Crystal record: Ru4CoPtAl6 (P4/mmm)

The starting structure is that of RuAl (Pm-3m), with 1/6 of the Ru replaced by Pt and 1/6 of the Ru replaced by Co in one ordered arrangement.

How was it computed?
We optimised the atoms and lattice with plane-wave r2SCAN in VASP, keeping the symmetry. For comparison we relaxed it with PBEsol (VASP) and the machine-learned potential PET-OMat-S.

Computing times, on virtual CPUs of a shared Intel Xeon server
Method | k-points | One run
r2SCAN (VASP) | 12×12×2 | not given
r2SCAN (GPAW) | 12×12×2 | 4.9 min on 8 CPUs
PBEsol (VASP) | 12×12×2 | not given
SCAN (VASP) | 12×12×2 | not given
PET-OMat-S | n/a | under 1 s on 1 CPU
One run is the wall time to compute the 12-atom cell from scratch, at fixed geometry with those k-points, plus any analysis of its bands, orbitals and charges, which differs between methods.

The properties listed below are for a state with no moment on Co. The density of states is a broadened average over interpolated bands, and can be 20% or more from the value at the Fermi level itself.

Where are the atoms?
The crystal is tetragonal (P4/mmm). Its primitive cell in JSON:
{"lattice_angstrom": [[-2.9833, 0.0, 0.0], [0.0, -2.9833, 0.0], [0.0, 0.0, 17.6876]], "species": ["Al", "Al", "Al", "Al", "Al", "Al", "Co", "Ru", "Ru", "Ru", "Ru", "Pt"], "fractional": [[0.0, 0.0, 0.5921], [0.0, 0.0, 0.7549], [0.0, 0.0, 0.9209], [0.0, 0.0, 0.0791], [0.0, 0.0, 0.2451], [0.0, 0.0, 0.4079], [0.5, 0.5, 0.0], [0.5, 0.5, 0.6693], [0.5, 0.5, 0.8393], [0.5, 0.5, 0.1607], [0.5, 0.5, 0.3307], [0.5, 0.5, 0.5]]}

What does the calculation predict?
Property | r2SCAN | PBEsol | PET-OMat-S
Formation energy (eV/atom) | −0.783 | −0.716 | −0.710
Volume per atom (Å³) | 13.12 | 13.05 | 13.43
Bulk modulus (GPa) | n/a | n/a | 188
Density of states within 0.4 eV of E_F (states/eV per atom) | 0.56 | 0.61 | n/a

It has no band gap in r2SCAN, and the states at the Fermi level are mainly Ru d.

What is known of its stability?
At 0 K, PET-OMat-S finds no imaginary vibration in a supercell of 48 atoms.